Relaxed structures: KSnH

Films of KSnH with (100) faces were cut to different thicknesses. Each has the bulk's composition, and bare surfaces. Indices refer to the conventional cell of the ordered crystal (Ama2). The in-plane lattice was held at the bulk's, and all atoms relaxed.

KSnH (Ama2), relaxed in PBEsol (VASP):
{"group": "Ama2", "cell": {"a": 4.665, "b": 12.974, "c": 5.284}, "sites": [["H", "4b", 0.25, 0.4212, 0.6745], ["K", "4b", 0.25, 0.1418, 0.0048], ["Sn", "4b", 0.25, 0.428, 0.0171]]}

KSnH (Ama2), relaxed in r2SCAN (VASP):
{"group": "Ama2", "cell": {"a": 4.689, "b": 13.061, "c": 5.42}, "sites": [["H", "4b", 0.25, 0.4196, 0.6817], ["K", "4b", 0.25, 0.1404, 0.0012], ["Sn", "4b", 0.25, 0.428, 0.0135]]}

The (100) surface of KSnH (Ama2), 7.0 Å film, relaxed in HSE06 (VASP):
9
Lattice="5.5236 0 0 -2.7618 6.5814 0 0 0 17.6649" pbc="T T F"
K 0.192 1.704 6.542
H -1.955 5.775 7.019
Sn -0.234 5.33 7.252
Sn 3.233 1.079 8.832
H 1.576 1.792 8.832
K 2.441 4.297 8.832
Sn -0.234 5.33 10.413
H -1.955 5.775 10.645
K 0.192 1.704 11.123

The (100) surface of KSnH (Ama2), 7.0 Å film, relaxed in PBEsol (VASP):
9
Lattice="5.2837 0 0 -2.6419 6.4867 0 0 0 17.6649" pbc="T T F"
K 0.231 1.698 6.496
H -1.95 5.707 7.02
Sn -0.216 5.254 7.232
Sn 3.161 1.063 8.832
H 1.478 1.742 8.832
K 2.342 4.194 8.832
Sn -0.216 5.254 10.433
H -1.95 5.707 10.645
K 0.231 1.698 11.169

The (100) surface of KSnH (Ama2), 7.0 Å film, relaxed in r2SCAN (VASP):
9
Lattice="5.419 0 0 -2.7095 6.5304 0 0 0 17.6649" pbc="T T F"
K 0.207 1.692 6.501
H -1.946 5.737 7.024
Sn -0.223 5.289 7.233
Sn 3.193 1.079 8.832
H 1.524 1.762 8.832
K 2.399 4.254 8.832
Sn -0.223 5.289 10.432
H -1.946 5.737 10.641
K 0.207 1.692 11.164

The (100) surface of KSnH (Ama2), 9.3 Å film, relaxed in HSE06 (VASP):
12
Lattice="5.5236 0 0 -2.7618 6.5814 0 0 0 19.9974" pbc="T T F"
K 0.054 1.788 6.326
H -1.958 5.774 6.504
Sn -0.17 5.564 6.66
Sn 2.982 0.906 8.684
H 1.354 1.686 8.777
K 2.669 4.603 8.88
K -0.093 1.978 11.117
H -1.408 4.896 11.221
Sn 0.221 5.676 11.313
Sn 2.592 1.018 13.338
H 0.804 0.807 13.493
K 2.815 4.793 13.671

The (100) surface of KSnH (Ama2), 9.3 Å film, relaxed in PBEsol (VASP):
12
Lattice="5.2837 0 0 -2.6419 6.4867 0 0 0 19.9974" pbc="T T F"
K 0.066 1.717 6.296
H -1.889 5.633 6.466
Sn -0.088 5.431 6.631
Sn 2.861 0.867 8.696
H 1.172 1.534 8.759
K 2.595 4.532 8.872
K -0.047 1.955 11.125
H -1.47 4.952 11.238
Sn 0.219 5.619 11.301
Sn 2.554 1.055 13.367
H 0.753 0.854 13.531
K 2.708 4.769 13.702

The (100) surface of KSnH (Ama2), 9.3 Å film, relaxed in r2SCAN (VASP):
12
Lattice="5.419 0 0 -2.7095 6.5304 0 0 0 19.9974" pbc="T T F"
K 0.055 1.733 6.281
H -1.912 5.688 6.479
Sn -0.122 5.492 6.619
Sn 2.924 0.884 8.68
H 1.253 1.569 8.767
K 2.639 4.578 8.864
K -0.07 1.953 11.133
H -1.456 4.961 11.23
Sn 0.215 5.646 11.317
Sn 2.588 1.038 13.378
H 0.797 0.842 13.518
K 2.765 4.797 13.717

The (100) surface of KSnH (Ama2), 11.7 Å film, relaxed in HSE06 (VASP):
15
Lattice="5.5236 0 0 -2.7618 6.5814 0 0 0 22.3298" pbc="T T F"
K 0.075 1.682 6.488
H -1.956 5.679 6.702
Sn -0.179 5.43 6.9
Sn 3.052 0.869 8.844
H 1.48 1.748 8.836
K 2.574 4.444 8.908
K 0.082 1.762 11.165
H -1.903 5.518 11.165
Sn -0.088 5.547 11.165
K 2.574 4.444 13.421
Sn 3.052 0.869 13.486
H 1.48 1.748 13.494
Sn -0.179 5.43 15.43
H -1.956 5.679 15.627
K 0.075 1.682 15.842

The (100) surface of KSnH (Ama2), 11.7 Å film, relaxed in PBEsol (VASP):
15
Lattice="5.2837 0 0 -2.6419 6.4867 0 0 0 22.3298" pbc="T T F"
K 0.094 1.655 6.441
H -1.916 5.581 6.667
Sn -0.126 5.332 6.869
Sn 2.945 0.864 8.834
H 1.339 1.698 8.805
K 2.504 4.384 8.92
K 0.103 1.766 11.165
H -1.891 5.493 11.165
Sn -0.061 5.487 11.165
K 2.504 4.384 13.409
Sn 2.945 0.864 13.495
H 1.339 1.698 13.525
Sn -0.126 5.332 15.461
H -1.916 5.581 15.663
K 0.094 1.655 15.889

The (100) surface of KSnH (Ama2), 11.7 Å film, relaxed in r2SCAN (VASP):
15
Lattice="5.419 0 0 -2.7095 6.5304 0 0 0 22.3298" pbc="T T F"
K 0.081 1.664 6.433
H -1.934 5.63 6.667
Sn -0.155 5.384 6.845
Sn 3 0.864 8.828
H 1.41 1.709 8.816
K 2.548 4.427 8.901
K 0.094 1.749 11.165
H -1.889 5.505 11.165
Sn -0.074 5.513 11.165
K 2.548 4.427 13.429
Sn 3 0.864 13.502
H 1.41 1.709 13.514
Sn -0.155 5.384 15.485
H -1.934 5.63 15.662
K 0.081 1.664 15.897

The (100) surface of KSnH (Ama2), 14.0 Å film, relaxed in HSE06 (VASP):
18
Lattice="5.5236 0 0 -2.7618 6.5814 0 0 0 24.6623" pbc="T T F"
K 0.089 1.713 6.488
H -1.945 5.706 6.712
Sn -0.167 5.45 6.902
Sn 3.055 0.936 8.832
H 1.468 1.785 8.832
K 2.591 4.478 8.915
K 0.025 1.845 11.142
H -1.833 5.536 11.098
Sn -0.027 5.646 11.128
Sn 2.734 0.935 13.534
K 2.787 4.736 13.521
H 0.929 1.046 13.565
K -0.171 2.103 15.747
H -1.294 4.796 15.831
Sn 0.293 5.645 15.83
Sn 2.594 1.131 17.761
H 0.816 0.876 17.951
K 2.851 4.869 18.174

The (100) surface of KSnH (Ama2), 14.0 Å film, relaxed in PBEsol (VASP):
18
Lattice="5.2837 0 0 -2.6419 6.4867 0 0 0 24.6623" pbc="T T F"
K 0.104 1.679 6.396
H -1.903 5.609 6.586
Sn -0.114 5.353 6.783
Sn 2.933 0.876 8.791
H 1.312 1.682 8.791
K 2.529 4.423 8.884
K 0.042 1.815 11.138
H -1.805 5.476 11.107
Sn 0.014 5.555 11.159
Sn 2.656 0.931 13.503
K 2.684 4.672 13.525
H 0.837 1.01 13.555
K -0.112 2.064 15.778
H -1.33 4.805 15.871
Sn 0.291 5.611 15.872
Sn 2.528 1.134 17.88
H 0.739 0.877 18.076
K 2.746 4.807 18.267

The (100) surface of KSnH (Ama2), 14.0 Å film, relaxed in r2SCAN (VASP):
18
Lattice="5.419 0 0 -2.7095 6.5304 0 0 0 24.6623" pbc="T T F"
K 0.084 1.693 6.363
H -1.92 5.665 6.57
Sn -0.139 5.417 6.734
Sn 2.987 0.88 8.768
H 1.38 1.696 8.781
K 2.575 4.476 8.851
K 0.032 1.807 11.124
H -1.806 5.492 11.099
Sn 0 5.59 11.162
Sn 2.71 0.94 13.5
K 2.742 4.723 13.538
H 0.904 1.039 13.563
K -0.134 2.055 15.812
H -1.33 4.835 15.882
Sn 0.277 5.65 15.894
Sn 2.57 1.113 17.929
H 0.79 0.865 18.093
K 2.794 4.838 18.299
